Relaxed structures: Cd2SSe

In Cd2SSe, one Se atom in 9 (site 1 of 3) was replaced by As, Sb or Te. All runs used one cell of 36 atoms, in which the atoms and the lattice relaxed.

Cd2SSe (P3m1), relaxed in r2SCAN (VASP):
{"group": "P3m1", "cell": {"a": 4.248, "c": 20.836}, "sites": [["Cd", "1a", 0, 0, 0.0034], ["Cd", "1a", 0, 0, 0.4964], ["Cd", "1b", "1/3", "2/3", 0.1634], ["Cd", "1b", "1/3", "2/3", 0.6697], ["Cd", "1c", "2/3", "1/3", 0.3232], ["Cd", "1c", "2/3", "1/3", 0.8433], ["S", "1a", 0, 0, 0.881], ["S", "1b", "1/3", "2/3", 0.041], ["S", "1c", "2/3", "1/3", 0.201], ["Se", "1a", 0, 0, 0.3692], ["Se", "1b", "1/3", "2/3", 0.5425], ["Se", "1c", "2/3", "1/3", 0.7158]]}

As substituting for Se (site 1 of 3) in Cd2SSe (P3m1), 1 in 9, spin-polarized, relaxed in r2SCAN (VASP):
{"group": "P31m", "cell": {"a": 7.334, "c": 20.95}, "sites": [["As", "1a", 0, 0, 0.2817], ["Cd", "1a", 0, 0, 0.1578], ["Cd", "1a", 0, 0, 0.6775], ["Cd", "2b", "1/3", "2/3", 0.1564], ["Cd", "2b", "1/3", "2/3", 0.6772], ["Cd", "3c", 0, 0.3309, 0.5044], ["Cd", "3c", 0, 0.3341, 0.9965], ["Cd", "3c", 0, 0.6666, 0.8367], ["Cd", "3c", 0, 0.6757, 0.331], ["S", "1a", 0, 0, 0.7987], ["S", "2b", "1/3", "2/3", 0.7985], ["S", "3c", 0, 0.3347, 0.118], ["S", "3c", 0, 0.6673, 0.9583], ["Se", "2b", "1/3", "2/3", 0.2849], ["Se", "3c", 0, 0.3331, 0.6307], ["Se", "3c", 0, 0.6646, 0.4578]]}

As substituting for Se (site 1 of 3) in Cd2SSe (P3m1), 1 in 9, spin-polarized, relaxed in PBEsol (Quantum ESPRESSO):
{"group": "P31m", "cell": {"a": 7.276, "c": 20.771}, "sites": [["As", "1a", 0, 0, 0.7184], ["Cd", "1a", 0, 0, 0.3223], ["Cd", "1a", 0, 0, 0.8426], ["Cd", "2b", "1/3", "2/3", 0.3226], ["Cd", "2b", "1/3", "2/3", 0.8436], ["Cd", "3c", 0, 0.3248, 0.6693], ["Cd", "3c", 0, 0.3334, 0.1632], ["Cd", "3c", 0, 0.6658, 0.0035], ["Cd", "3c", 0, 0.6694, 0.4957], ["S", "1a", 0, 0, 0.2011], ["S", "2b", "1/3", "2/3", 0.2012], ["S", "3c", 0, 0.3327, 0.0415], ["S", "3c", 0, 0.6653, 0.8819], ["Se", "2b", "1/3", "2/3", 0.7153], ["Se", "3c", 0, 0.3357, 0.5424], ["Se", "3c", 0, 0.6669, 0.3692]]}

Sb substituting for Se (site 1 of 3) in Cd2SSe (P3m1), 1 in 9, spin-polarized, relaxed in r2SCAN (VASP):
{"group": "P31m", "cell": {"a": 7.359, "c": 21.06}, "sites": [["Cd", "1a", 0, 0, 0.151], ["Cd", "1a", 0, 0, 0.6783], ["Cd", "2b", "1/3", "2/3", 0.155], ["Cd", "2b", "1/3", "2/3", 0.6777], ["Cd", "3c", 0, 0.3334, 0.8361], ["Cd", "3c", 0, 0.3407, 0.3347], ["Cd", "3c", 0, 0.6641, 0.9945], ["Cd", "3c", 0, 0.6698, 0.5063], ["S", "1a", 0, 0, 0.7988], ["S", "2b", "1/3", "2/3", 0.7985], ["S", "3c", 0, 0.3315, 0.9571], ["S", "3c", 0, 0.6623, 0.1155], ["Sb", "1a", 0, 0, 0.2812], ["Se", "2b", "1/3", "2/3", 0.2839], ["Se", "3c", 0, 0.3369, 0.4605], ["Se", "3c", 0, 0.6673, 0.6321]]}

Sb substituting for Se (site 1 of 3) in Cd2SSe (P3m1), 1 in 9, spin-polarized, relaxed in PBEsol (Quantum ESPRESSO):
{"group": "P31m", "cell": {"a": 7.298, "c": 20.888}, "sites": [["Cd", "1a", 0, 0, 0.3214], ["Cd", "1a", 0, 0, 0.8495], ["Cd", "2b", "1/3", "2/3", 0.3221], ["Cd", "2b", "1/3", "2/3", 0.845], ["Cd", "3c", 0, 0.33, 0.4936], ["Cd", "3c", 0, 0.3359, 0.0055], ["Cd", "3c", 0, 0.659, 0.6653], ["Cd", "3c", 0, 0.6666, 0.1639], ["S", "1a", 0, 0, 0.201], ["S", "2b", "1/3", "2/3", 0.2013], ["S", "3c", 0, 0.3376, 0.8845], ["S", "3c", 0, 0.6685, 0.0428], ["Sb", "1a", 0, 0, 0.7191], ["Se", "2b", "1/3", "2/3", 0.7164], ["Se", "3c", 0, 0.3327, 0.3679], ["Se", "3c", 0, 0.663, 0.5396]]}

Te substituting for Se (site 1 of 3) in Cd2SSe (P3m1), 1 in 9, relaxed in r2SCAN (VASP):
{"group": "P31m", "cell": {"a": 7.386, "c": 20.918}, "sites": [["Cd", "1a", 0, 0, 0.1507], ["Cd", "1a", 0, 0, 0.6776], ["Cd", "2b", "1/3", "2/3", 0.1556], ["Cd", "2b", "1/3", "2/3", 0.6771], ["Cd", "3c", 0, 0.3334, 0.8359], ["Cd", "3c", 0, 0.3495, 0.3334], ["Cd", "3c", 0, 0.665, 0.9948], ["Cd", "3c", 0, 0.668, 0.5052], ["S", "1a", 0, 0, 0.7992], ["S", "2b", "1/3", "2/3", 0.799], ["S", "3c", 0, 0.3322, 0.9579], ["S", "3c", 0, 0.6641, 0.1168], ["Se", "2b", "1/3", "2/3", 0.2833], ["Se", "3c", 0, 0.3355, 0.4599], ["Se", "3c", 0, 0.6672, 0.632], ["Te", "1a", 0, 0, 0.2846]]}

Te substituting for Se (site 1 of 3) in Cd2SSe (P3m1), 1 in 9, relaxed in PBEsol (Quantum ESPRESSO):
{"group": "P31m", "cell": {"a": 7.325, "c": 20.753}, "sites": [["Cd", "1a", 0, 0, 0.1505], ["Cd", "1a", 0, 0, 0.6779], ["Cd", "2b", "1/3", "2/3", 0.1553], ["Cd", "2b", "1/3", "2/3", 0.6773], ["Cd", "3c", 0, 0.3334, 0.8359], ["Cd", "3c", 0, 0.35, 0.3334], ["Cd", "3c", 0, 0.6651, 0.9948], ["Cd", "3c", 0, 0.6679, 0.5053], ["S", "1a", 0, 0, 0.7994], ["S", "2b", "1/3", "2/3", 0.7991], ["S", "3c", 0, 0.3323, 0.958], ["S", "3c", 0, 0.6642, 0.1168], ["Se", "2b", "1/3", "2/3", 0.283], ["Se", "3c", 0, 0.3354, 0.4599], ["Se", "3c", 0, 0.6672, 0.632], ["Te", "1a", 0, 0, 0.2845]]}
